Relaxed structures: CrTaO4

In CrTaO4, one Ta atom in 4 was replaced by Nb, Ru or Hf. All runs used one cell of 24 atoms, in which the atoms and the lattice relaxed.

Nb substituting for Ta in CrTaO4 (Cmmm), 1 in 4, spin-polarized, relaxed in PBE (VASP):
{"group": "Immm", "cell": {"a": 6.52, "b": 6.638, "c": 12.267}, "sites": [["Cr", "4i", 0, 0, 0.125], ["Cr", "4i", 0, 0, 0.3751], ["Nb", "2d", 0, 0.5, 0], ["O", "4e", 0.1953, 0, 0], ["O", "4f", 0.196, 0, 0.5], ["O", "8l", 0, 0.3034, 0.1254], ["O", "8l", 0, 0.304, 0.3751], ["O", "8m", 0.1953, 0, 0.2502], ["Ta", "2b", 0, 0.5, 0.5], ["Ta", "4j", 0, 0.5, 0.249]]}

Ru substituting for Ta in CrTaO4 (Cmmm), 1 in 4, spin-polarized, relaxed in PBE (VASP) (doubtful):
{"group": "Immm", "cell": {"a": 6.513, "b": 6.66, "c": 11.952}, "sites": [["Cr", "4i", 0, 0, 0.1242], ["Cr", "4i", 0, 0, 0.377], ["O", "4e", 0.1929, 0, 0], ["O", "4f", 0.1938, 0, 0.5], ["O", "8l", 0, 0.2893, 0.1257], ["O", "8l", 0, 0.3034, 0.3741], ["O", "8m", 0.1941, 0, 0.2507], ["Ru", "2d", 0, 0.5, 0], ["Ta", "2b", 0, 0.5, 0.5], ["Ta", "4j", 0, 0.5, 0.2385]]}

Hf substituting for Ta in CrTaO4 (Cmmm), 1 in 4, spin-polarized, relaxed in PBE (VASP):
{"group": "Immm", "cell": {"a": 6.543, "b": 6.615, "c": 12.322}, "sites": [["Cr", "4i", 0, 0, 0.1263], ["Cr", "4i", 0, 0, 0.3766], ["Hf", "2d", 0, 0.5, 0], ["O", "4e", 0.1936, 0, 0], ["O", "4f", 0.1865, 0, 0.5], ["O", "8l", 0, 0.3002, 0.1311], ["O", "8l", 0, 0.3035, 0.3764], ["O", "8m", 0.1938, 0, 0.2498], ["Ta", "2b", 0, 0.5, 0.5], ["Ta", "4j", 0, 0.5, 0.2487]]}
